Relaxed structures: Cd2PI

One point defect at a time was put into Cd2PI: P vacancy; Cd vacancy (4-fold site); P interstitial. The perfect cell has 36 atoms. Its lattice was held, and the atoms relaxed.

A neutral P vacancy in Cd2PI (P3m1), 36-atom cell, spin-polarized, relaxed in PBEsol (VASP):
{"group": "R3m", "cell": {"a": 13.046, "c": 22.687}, "sites": [["Cd", "3a", 0, 0, 0.1434], ["Cd", "3a", 0, 0, 0.4802], ["Cd", "3a", 0, 0, 0.6982], ["Cd", "9b", 0.207, 0.4141, 0.3595], ["Cd", "9b", 0.2196, 0.1098, 0.0239], ["Cd", "9b", 0.2205, 0.1103, 0.3636], ["Cd", "18c", 0.0085, 0.3405, 0.4816], ["I", "9b", 0.2188, 0.1094, 0.8813], ["I", "9b", 0.2198, 0.1099, 0.2155], ["I", "9b", 0.2219, 0.4437, 0.2152], ["P", "3a", 0, 0, 0.0355], ["P", "3a", 0, 0, 0.3722], ["P", "18c", 0.0017, 0.3285, 0.0402]]}

A neutral Cd vacancy (4-fold site) in Cd2PI (P3m1), 36-atom cell, spin-polarized, relaxed in PBEsol (VASP):
{"group": "R3m", "cell": {"a": 13.046, "c": 22.687}, "sites": [["Cd", "3a", 0, 0, 0.1416], ["Cd", "3a", 0, 0, 0.4772], ["Cd", "9b", 0.2219, 0.4438, 0.6909], ["Cd", "9b", 0.2219, 0.4438, 0.0283], ["Cd", "9b", 0.2221, 0.4441, 0.3575], ["Cd", "18c", 0.0104, 0.3398, 0.4777], ["I", "9b", 0.2212, 0.1106, 0.8795], ["I", "9b", 0.2213, 0.1106, 0.2114], ["I", "9b", 0.2219, 0.4437, 0.211], ["P", "3a", 0, 0, 0.0336], ["P", "3a", 0, 0, 0.369], ["P", "3a", 0, 0, 0.6879], ["P", "18c", 0.0003, 0.3336, 0.3697]]}

A neutral P interstitial in Cd2PI (P3m1), 36-atom cell, relaxed in PBEsol (VASP):
37
Lattice="0 7.5323 7.5623 6.5231 3.7661 -7.5623 -6.5231 3.7661 -7.5623" pbc="T T T"
Cd -0.506 8.334 -10.367
Cd 4.347 5.022 -8.255
Cd 0.041 4.947 -8.14
Cd -4.355 5.025 -8.084
P 0.02 7.445 -8.117
Cd 2.152 8.801 -8.137
Cd -2.163 8.644 -7.616
Cd 0.13 12.616 -7.616
I 4.128 4.777 -5.16
I 1.677 9.075 -4.985
I -0.092 5.027 -4.723
I -4.581 5.156 -4.631
I -2.452 8.778 -4.55
I -0.13 12.799 -4.55
Cd 4.023 7.72 -4.411
Cd 2.228 3.827 -3.201
Cd -2.404 3.899 -3.217
Cd -0.198 7.563 -3.24
Cd -2.251 11.343 -3.153
Cd 2.049 11.454 -3.24
Cd -5.297 7.57 -2.805
P 5.224 7.027 -2.41
P -2.189 3.774 -0.769
P 2.187 3.774 -0.756
P 0.09 7.539 -0.82
P 2.214 11.217 -0.82
Cd -0.001 5.022 -0.692
P -2.178 11.301 -0.699
P -4.263 7.558 -0.554
Cd 2.327 8.7 -0.643
Cd -2.089 8.79 -0.578
P 4.519 7.434 -0.403
I 0.101 5.335 2.403
I 2.12 8.819 2.813
I -2.225 8.865 2.84
Cd -0.026 7.455 4.361
P -0.001 7.518 6.806
